Computed properties of CoPt2NiSi2 (R3m)

The starting structure is that of NiSi2 (Fm-3m), with 1/2 of the Si replaced by Pt and 1/2 of the Ni replaced by Co in one ordered arrangement.

How was it computed?
PBE: plane-wave DFT (VASP), gave the structure
MACE-MPA-0: machine-learned potential, relaxed for itself

Computing times, on virtual CPUs of a shared server
Method | k-points | One run
PBE (VASP) | 12×12×12 | 3.7 min on 2 CPUs
MACE-MPA-0 | n/a | under 1 s on 1 CPU
One run is the wall time to compute the 6-atom cell from scratch, at fixed geometry with those k-points, plus any analysis of its bands, orbitals and charges, which differs between methods.

The density of states is a broadened average over interpolated bands, and can be 20% or more from the value at the Fermi level itself. The properties listed below are for a state with no moment on Co or Ni.

What does the calculation predict?
Formation energy (eV/atom): PBE gives −0.505, MACE-MPA-0 gives −0.487
Volume per atom (Å³): PBE gives 13.95, MACE-MPA-0 gives 14.00
Bulk modulus (GPa): MACE-MPA-0 gives 180
Density of states at E_F (states/eV per atom): PBE gives 0.35

It has no band gap in PBE, and the states at the Fermi level are mainly Co d and Pt d.

What is known of its stability?
At 0 K, MACE-MPA-0 finds no imaginary vibration in a supercell of 48 atoms.

Where are the atoms?
data_CoPt2NiSi2
_symmetry_space_group_name_H-M 'R3m'
_symmetry_Int_Tables_number 160
_cell_length_a 3.85
_cell_length_b 3.85
_cell_length_c 19.556
_cell_angle_alpha 90
_cell_angle_beta 90
_cell_angle_gamma 120
loop_
_atom_site_label
_atom_site_fract_x
_atom_site_fract_y
_atom_site_fract_z
Si1 0 0 0.1597
Si2 0 0 0.3403
Co1 0 0 0.0443
Ni1 0 0 0.4564
Pt1 0 0 0.6272
Pt2 0 0 0.872